Crystal record: Dy9Ni2As4 (P4/mbm)

The starting structure is that of Zr9Co2P4 (P4/mbm), with Zr replaced by Dy, Co replaced by Ni, and P replaced by As.

Method
VASP relaxed the atoms and the lattice in PBE, with PBE PAW potentials (Ni_pv, As, Dy_3), a 520 eV cutoff, Gaussian smearing of 0.1 eV and 2×2×7 k-points along the computed cell's own vectors. The spins are collinear and spin–orbit coupling is left out, so no moment has an orbital part. An atom's moment is the part within a sphere round it, so the atoms' moments needn't add up to the cell's. In a test, a search of spin orders like the one below ended with antiparallel spins for three in four known antiferromagnets, and with parallel ones for seven in eight ferromagnets.

Computing times, on virtual CPUs of a shared Intel Xeon server
Method | k-points | Work | Runs | Total CPU time
PBE (VASP) | 2×2×7 | 1 cell of 30 atoms, relaxed | 6 | 25 h
A total includes any relaxation, mostly from another method's geometry, and further runs for band edges, spin states, other properties or references, whose cells and meshes can differ.

The 4f electrons of Dy are frozen in the core, as in Dy³⁺, so no computed moment includes theirs. By Hund's rules the free ion has 10 μB, from spin and orbit together, and a crystal's field can lower that. The PBE formation energy is against the pure elements, each relaxed by the same method, and has no fitted corrections. In a test on known compounds, such values lay typically 0.05 eV per atom from measured enthalpies, and over 0.18 in one case of ten. It doesn't show whether the crystal is stable against other compounds.

Structure
The crystal is tetragonal (P4/mbm). Its 30-atom cell in fractional coordinates:
a, b, c = 13.227, 13.227, 3.997 Å; α, β, γ = 90°, 90°, 90°
Ni 0.7401 0.2401 0
Ni 0.2599 0.7599 0
Ni 0.2401 0.2599 0
Ni 0.7599 0.7401 0
As 0.0481 0.2246 0
As 0.9519 0.7754 0
As 0.2246 0.9519 0
As 0.5481 0.2754 0
As 0.7754 0.0481 0
As 0.4519 0.7246 0
As 0.7246 0.5481 0
As 0.2754 0.4519 0
Dy 0.1825 0.1152 0.5
Dy 0.8175 0.8848 0.5
Dy 0.1152 0.8175 0.5
Dy 0.6825 0.3848 0.5
Dy 0.8848 0.1825 0.5
Dy 0.3175 0.6152 0.5
Dy 0.6152 0.6825 0.5
Dy 0.3848 0.3175 0.5
Dy 0.6237 0.1237 0.5
Dy 0.3763 0.8763 0.5
Dy 0.1237 0.3763 0.5
Dy 0.8763 0.6237 0.5
Dy 0 0 0
Dy 0.5 0.5 0
Dy 0.0999 0.5999 0
Dy 0.9001 0.4001 0
Dy 0.5999 0.9001 0
Dy 0.4001 0.0999 0

Spin moments in μB, without the 4f electrons of Dy, in the same order of atoms:
PBE: 0.00 0.00 0.00 0.00 0.00 0.00 0.00 0.00 0.00 0.00 0.00 0.00 0.02 0.02 −0.02 −0.02 −0.02 −0.02 0.02 0.02 0.14 0.14 −0.14 −0.14 0.00 0.00 −0.19 −0.19 0.19 0.19

Results
Net spin moment of the 30-atom cell, without the 4f electrons of Dy: PBE gives 0.00 μB
Formation energy: PBE gives −0.888 eV/atom
Volume: PBE gives 23.31 Å³ per atom

In PBE the state given has antiparallel spins that cancel, and no gap or one of under 0.1 eV. Its spins started with sizes of 1.5 μB on Ni. The crystal was first relaxed from a start with parallel spins, and two other patterns of signs were then tried at that geometry. The lower lay 7 meV per atom of Ni below the first state, so it was relaxed in its turn and is the one given. The first had no atom with a moment of 0.1 μB or more, with a net moment of 0.07 μB for this cell. So small a difference leaves the true order open. The relaxation kept the symmetry of the atoms and their starting spins. Any distortions of under 0.02 Å were then averaged out.